Crystal record: Zr2TiSe6 (P-31m)

Zr2TiSe6 was modelled from Hf2TiSe6 (P-31m; itself made from HfSe2 by substitution) by replacing Hf by Zr.

How was it computed?
The geometry is from HSE06+D3 (VASP, 450 eV cutoff) under symmetry constraints. Single-point runs followed with r2SCAN (VASP). Values from r2SCAN+D3(BJ) (VASP) and rev-vdW-DF2 (VASP) follow a separate relaxation.

Computing times, on virtual CPUs of a shared Intel Xeon server
Method | k-points | One run
HSE06+D3 (VASP) | 3×3×3 | 7.2 min on 8 CPUs
rev-vdW-DF2 (VASP) | 6×6×6 | 3 min on 2 CPUs
r2SCAN+D3(BJ) (VASP) | 6×6×6 | 3.3 min on 2 CPUs
r2SCAN (VASP) | 6×6×6 | 9.7 min on 1 CPU
TASK (VASP) | 6×6×6 | 47 min on 1 CPU
One run is the wall time to compute the 9-atom cell from scratch, at fixed geometry with those k-points, plus any analysis of its bands, orbitals and charges, which differs between methods. Semilocal runs correct the energies, forces and stresses of HSE06+D3 (VASP) for a coarse k-mesh, and a single run's time leaves them out.

HSE06+D3 (VASP): In tests on layered crystals, this functional mostly had a layer's own lattice within 1%, but put the layers 2 to 3% too far apart. The HSE06+D3 k-mesh is coarse, which can put its gap about 0.05 eV off. The density of states is a broadened average over interpolated bands, and can be 20% or more from the value at the Fermi level itself.

Where are the atoms?
{"space_group": "P-31m (No. 162)", "abc_angstrom": [6.405, 6.405, 6.262], "angles": [90, 90, 120], "sites": [["Ti", "1a", 0, 0, 0], ["Se", "6k", 0, 0.3202, 0.2469], ["Zr", "2c", 0.3333, 0.6667, 0]]}

What does the calculation predict?
Property | HSE06+D3 | r2SCAN+D3(BJ) | r2SCAN | rev-vdW-DF2
Band gap (eV) | 0.68 | 0.32 | 0.29 | 0.00
Formation energy (eV/atom) | n/a | −1.472 | n/a | −1.280
Volume per atom (Å³) | 24.71 | 24.33 | n/a | 23.91
Density of states within 0.4 eV of E_F (states/eV per atom) | n/a | n/a | n/a | 0.27

In HSE06+D3 the valence edge is mainly Se p.